Computed properties of Ru3Ni3GeSi2 (P-62m)

Ru3Ni3GeSi2 was modelled from Pd3Ni3GeSi2 (P-62m; itself made from PdNiSi by substitution) by replacing Pd by Ru.

VASP relaxed the cell in r2SCAN, with PBE PAW potentials (Si, Ni, Ge_d, Ru_pv), a 500 eV cutoff, Gaussian smearing of 0.1 eV. A copy was also relaxed with PBEsol (VASP) and the machine-learned potential PET-OMat-S.

Computing times, on virtual CPUs of a shared Intel Xeon server
Method | k-points | One run
r2SCAN (VASP) | 6×6×8 | not given
r2SCAN (GPAW) | 6×6×8 | 13 min on 8 CPUs
PBEsol (VASP) | 6×6×8 | not given
OFR2 (VASP) | 6×6×8 | not given
PET-OMat-S | n/a | under 1 s on 1 CPU
One run is the wall time to compute the 9-atom cell from scratch, at fixed geometry with those k-points, plus any analysis of its bands, orbitals and charges, which differs between methods.

The properties listed below are for a state with no moment on Ni. The density of states is a broadened average over interpolated bands, and can be 20% or more from the value at the Fermi level itself.

Property | Method and value
Formation energy (eV/atom) | r2SCAN gives −0.438, PBEsol gives −0.479, PET-OMat-S gives −0.394
Volume per atom (Å³) | r2SCAN gives 12.14, PBEsol gives 12.04, PET-OMat-S gives 12.44
Bulk modulus (GPa) | PET-OMat-S gives 224
Density of states within 0.4 eV of E_F (states/eV per atom) | r2SCAN gives 0.72, PBEsol gives 0.76

It has no band gap in r2SCAN, and the states at the Fermi level are mainly Ru d and Ni d.

At 0 K, PET-OMat-S finds no imaginary vibration in a supercell of 72 atoms.

data_Ru3Ni3GeSi2
_symmetry_space_group_name_H-M 'P-62m'
_symmetry_Int_Tables_number 189
_cell_length_a 5.819
_cell_length_b 5.819
_cell_length_c 3.727
_cell_angle_alpha 90
_cell_angle_beta 90
_cell_angle_gamma 120
loop_
_atom_site_label
_atom_site_fract_x
_atom_site_fract_y
_atom_site_fract_z
Si1 0.3333 0.6667 0
Ni1 0 0.2508 0
Ge1 0 0 0.5
Ru1 0 0.5714 0.5